Relaxed structures: Ta2BP

One point defect at a time was put into Ta2BP: Ta vacancy; O interstitial; C interstitial. The perfect cell has 28 atoms. Its lattice was held, and the atoms relaxed.

Ta2BP (R-3m), relaxed in r2SCAN:
{"group": "R-3m", "cell": {"a": 3.36, "c": 17.325}, "sites": [["B", "3a", 0, 0, 0], ["P", "3b", 0, 0, 0.5], ["Ta", "6c", 0, 0, 0.2646]]}

A neutral Ta vacancy in Ta2BP (R-3m), 28-atom cell, relaxed in r2SCAN:
{"group": "R3", "cell": {"a": 8.89, "c": 17.325}, "sites": [["B", "3a", 0, 0, 0.7157], ["B", "9b", 0.0466, 0.2388, 0.3805], ["B", "9b", 0.1375, 0.7138, 0.7137], ["P", "3a", 0, 0, 0.2132], ["P", "9b", 0.0495, 0.2404, 0.8802], ["P", "9b", 0.149, 0.7193, 0.2141], ["Ta", "3a", 0, 0, 0.4492], ["Ta", "9b", 0.0429, 0.2296, 0.1146], ["Ta", "9b", 0.0516, 0.2387, 0.646], ["Ta", "9b", 0.1405, 0.7125, 0.9773], ["Ta", "9b", 0.1515, 0.7219, 0.4547]]}

A neutral Ta vacancy in Ta2BP (R-3m), 28-atom cell, relaxed in PBEsol:
{"group": "R3", "cell": {"a": 8.819, "c": 17.282}, "sites": [["B", "3a", 0, 0, 0.2843], ["B", "9b", 0.0463, 0.8062, 0.9537], ["B", "9b", 0.141, 0.4275, 0.2861], ["P", "3a", 0, 0, 0.7866], ["P", "9b", 0.0528, 0.8157, 0.4527], ["P", "9b", 0.1449, 0.43, 0.7856], ["Ta", "3a", 0, 0, 0.5507], ["Ta", "9b", 0.0462, 0.8085, 0.6897], ["Ta", "9b", 0.0537, 0.8164, 0.2123], ["Ta", "9b", 0.1457, 0.4358, 0.5511], ["Ta", "9b", 0.146, 0.4284, 0.0211]]}

A neutral O interstitial in Ta2BP (R-3m), 28-atom cell, relaxed in r2SCAN:
{"group": "R3", "cell": {"a": 8.89, "c": 17.325}, "sites": [["B", "3a", 0, 0, 0.009], ["B", "9b", 0.0454, 0.2364, 0.665], ["B", "9b", 0.144, 0.7142, 0.9979], ["O", "3a", 0, 0, 0.9274], ["P", "3a", 0, 0, 0.4984], ["P", "9b", 0.0478, 0.2393, 0.1646], ["P", "9b", 0.1425, 0.7198, 0.4948], ["Ta", "3a", 0, 0, 0.2616], ["Ta", "3a", 0, 0, 0.7336], ["Ta", "9b", 0.0496, 0.2357, 0.3997], ["Ta", "9b", 0.0506, 0.2546, 0.9299], ["Ta", "9b", 0.1345, 0.7143, 0.7358], ["Ta", "9b", 0.1396, 0.7115, 0.2624]]}

A neutral O interstitial in Ta2BP (R-3m), 28-atom cell, relaxed in PBEsol:
{"group": "R3", "cell": {"a": 8.819, "c": 17.282}, "sites": [["B", "3a", 0, 0, 0.9917], ["B", "9b", 0.0471, 0.8108, 0.6684], ["B", "9b", 0.1423, 0.4308, 0.0016], ["O", "3a", 0, 0, 0.0739], ["P", "3a", 0, 0, 0.5014], ["P", "9b", 0.0524, 0.8094, 0.1714], ["P", "9b", 0.1432, 0.4277, 0.5024], ["Ta", "3a", 0, 0, 0.2661], ["Ta", "3a", 0, 0, 0.7385], ["Ta", "9b", 0.0445, 0.806, 0.4045], ["Ta", "9b", 0.0483, 0.8022, 0.9308], ["Ta", "9b", 0.1292, 0.4115, 0.7373], ["Ta", "9b", 0.1464, 0.4306, 0.2663]]}

A neutral C interstitial in Ta2BP (R-3m), 28-atom cell, relaxed in r2SCAN:
29
Lattice="5.0402 0.97 5.775 -3.3601 3.8799 5.775 -1.6801 -4.8499 5.775" pbc="T T T"
Ta 0.05 0.041 4.597
Ta -1.752 2.844 4.78
B 0.044 -1.893 5.727
B 1.708 0.978 5.772
B -1.657 0.904 5.851
B -3.388 3.402 6.342
Ta -0.055 -3.813 6.893
Ta -1.625 -1.016 6.948
Ta 1.696 -0.98 6.994
Ta 0.047 1.934 7.016
Ta -3.37 1.545 7.182
P 3.388 0.251 8.55
P 1.637 -2.96 8.63
P -1.804 -2.903 8.675
P -3.342 -0.299 8.745
P 0.008 -0.004 8.656
P 1.778 2.923 8.662
P -1.633 2.975 8.685
Ta 3.38 -1.618 10.165
Ta -0.053 -1.938 10.302
Ta -1.691 0.989 10.308
Ta 1.639 1.003 10.359
Ta 0.068 3.85 10.443
C 3.36 -3.388 11.065
B -1.717 -0.969 11.549
B 1.661 -0.902 11.454
B -0.031 1.896 11.574
Ta 1.706 -2.808 12.575
Ta -0.05 -0.042 12.712

A neutral C interstitial in Ta2BP (R-3m), 28-atom cell, relaxed in PBEsol:
29
Lattice="4.9997 0.9622 5.7606 -3.3331 3.8487 5.7606 -1.6666 -4.8109 5.7606" pbc="T T T"
Ta 0.045 0.044 4.593
Ta -1.753 2.812 4.81
B 0.05 -1.875 5.705
B 1.691 0.971 5.758
B -1.643 0.885 5.858
B -3.376 3.377 6.383
Ta -0.057 -3.762 6.883
Ta -1.611 -1.027 6.934
Ta 1.692 -0.972 6.992
Ta 0.053 1.928 7.024
Ta -3.344 1.5 7.197
P 3.39 0.285 8.506
P 1.639 -2.956 8.613
P 0.009 -0.006 8.63
P 1.807 2.923 8.638
P -1.847 -2.884 8.661
P -3.322 -0.36 8.73
P -1.634 2.976 8.65
Ta 3.362 -1.611 10.111
Ta -0.065 -1.932 10.247
Ta -1.68 0.987 10.259
Ta 1.63 1.012 10.315
Ta 0.076 3.819 10.415
C 3.335 -3.372 11.052
B 1.65 -0.885 11.388
B -1.708 -0.957 11.516
B -0.029 1.882 11.54
Ta 1.686 -2.758 12.515
Ta -0.046 -0.044 12.662
